Computed properties of NbPtCuAl (F-43m)

NbPtCuAl was modelled from TiPtCuAl (F-43m; itself made from TiCu2Al by substitution) by replacing Ti by Nb.

The geometry is from r2SCAN (VASP, 500 eV cutoff) under symmetry constraints. Values from PBEsol (VASP), the machine-learned potential MACE-MPA-0 and LDA (GPAW) follow a separate relaxation.

Computing times, on virtual CPUs of a shared Intel Xeon server
Method | k-points | One run
r2SCAN (VASP) | 11×11×11 | not given
PBEsol (VASP) | 11×11×11 | not given
LDA (GPAW) | 11×11×11 | 52 s on 2 CPUs
MS2 (VASP) | 11×11×11 | not given
MACE-MPA-0 | n/a | under 1 s on 1 CPU
One run is the wall time to compute the 4-atom cell from scratch, at fixed geometry with those k-points, plus any analysis of its bands, orbitals and charges, which differs between methods.

A machine-learned potential finds that this structure, once disturbed, distorts and gains at least 14 meV per atom. The Fermi velocity is from interpolated bands, which at times puts it 10 to 20% too low. The density of states is a broadened average over interpolated bands, and can be 20% or more from the value at the Fermi level itself.

data_NbPtCuAl
_symmetry_space_group_name_H-M 'F-43m'
_symmetry_Int_Tables_number 216
_cell_length_a 6.216
_cell_length_b 6.216
_cell_length_c 6.216
_cell_angle_alpha 90
_cell_angle_beta 90
_cell_angle_gamma 90
loop_
_atom_site_label
_atom_site_fract_x
_atom_site_fract_y
_atom_site_fract_z
Al1 0 0 0
Nb1 0 0 0.5
Cu1 0.25 0.25 0.25
Pt1 0.25 0.25 0.75

At 0 K, PBEsol finds no imaginary vibration at the zone centre, though MACE-MPA-0 finds almost no stiffness against one strain.

Property | r2SCAN | PBEsol | MACE-MPA-0 | LDA
Formation energy (eV/atom) | −0.477 | −0.434 | −0.461 | −0.430
Volume per atom (Å³) | 15.01 | 14.81 | 15.22 | 14.45
Bulk modulus (GPa) | 193 | 195 | n/a | n/a
Density of states at E_F (states/eV per atom) | 0.55 | 0.60 | n/a | 0.59
Shear modulus (GPa) | 34 | 34 | n/a | n/a
Highest phonon at Γ (cm⁻¹) | n/a | 258 | 251 | n/a
Mean Fermi velocity (10⁵ m/s) | 4.2 | 4.1 | n/a | 4.2

It has no band gap in r2SCAN, and the states at the Fermi level are mainly Nb d and Pt d.